Relaxed structures: TiSe3

In TiSe3, a fraction x of the Se atoms was replaced by Te. Every composition used one cell of 8 atoms with 6 of these sites, and the atoms and the lattice relaxed.

TiSe3 (P21/m), relaxed in rev-vdW-DF2 (VASP):
{"group": "P2_1/m", "cell": {"a": 5.3, "b": 3.523, "c": 9.212, "beta": 96.95}, "sites": [["Se", "2e", 0.0465, 0.75, 0.8239], ["Se", "2e", 0.2618, 0.25, 0.5514], ["Se", "2e", 0.4023, 0.25, 0.1695], ["Ti", "2e", 0.2167, 0.75, 0.3399]]}

TiTeSe2 (Pm), relaxed in rev-vdW-DF2 (VASP):
{"group": "Pm", "cell": {"a": 5.476, "b": 3.571, "c": 9.514, "beta": 98.84}, "sites": [["Se", "1a", 0.9295, 0, 0.1866], ["Se", "1b", 0.0586, 0.5, 0.8237], ["Se", "1b", 0.6149, 0.5, 0.8295], ["Se", "1b", 0.7314, 0.5, 0.4572], ["Te", "1a", 0.2641, 0, 0.5593], ["Te", "1a", 0.4066, 0, 0.1476], ["Ti", "1a", 0.7906, 0, 0.6681], ["Ti", "1b", 0.2043, 0.5, 0.3281]]}

Ti2Te3Se3 (Pm), relaxed in rev-vdW-DF2 (VASP):
{"group": "Pm", "cell": {"a": 5.573, "b": 3.608, "c": 9.641, "beta": 95.1}, "sites": [["Se", "1a", 0.441, 0, 0.1864], ["Se", "1b", 0.0243, 0.5, 0.8082], ["Se", "1b", 0.7407, 0.5, 0.4569], ["Te", "1a", 0.2615, 0, 0.5534], ["Te", "1a", 0.9525, 0, 0.1616], ["Te", "1b", 0.5692, 0.5, 0.8465], ["Ti", "1a", 0.7756, 0, 0.6586], ["Ti", "1b", 0.2353, 0.5, 0.3285]]}

Ti2Te5Se (Pm), relaxed in rev-vdW-DF2 (VASP):
{"group": "Pm", "cell": {"a": 5.776, "b": 3.68, "c": 9.836, "beta": 100.19}, "sites": [["Se", "1a", 0.927, 0, 0.183], ["Te", "1a", 0.2647, 0, 0.5481], ["Te", "1a", 0.3942, 0, 0.1587], ["Te", "1b", 0.0912, 0.5, 0.8273], ["Te", "1b", 0.6137, 0.5, 0.8466], ["Te", "1b", 0.726, 0.5, 0.4455], ["Ti", "1a", 0.7917, 0, 0.6695], ["Ti", "1b", 0.1915, 0.5, 0.3213]]}
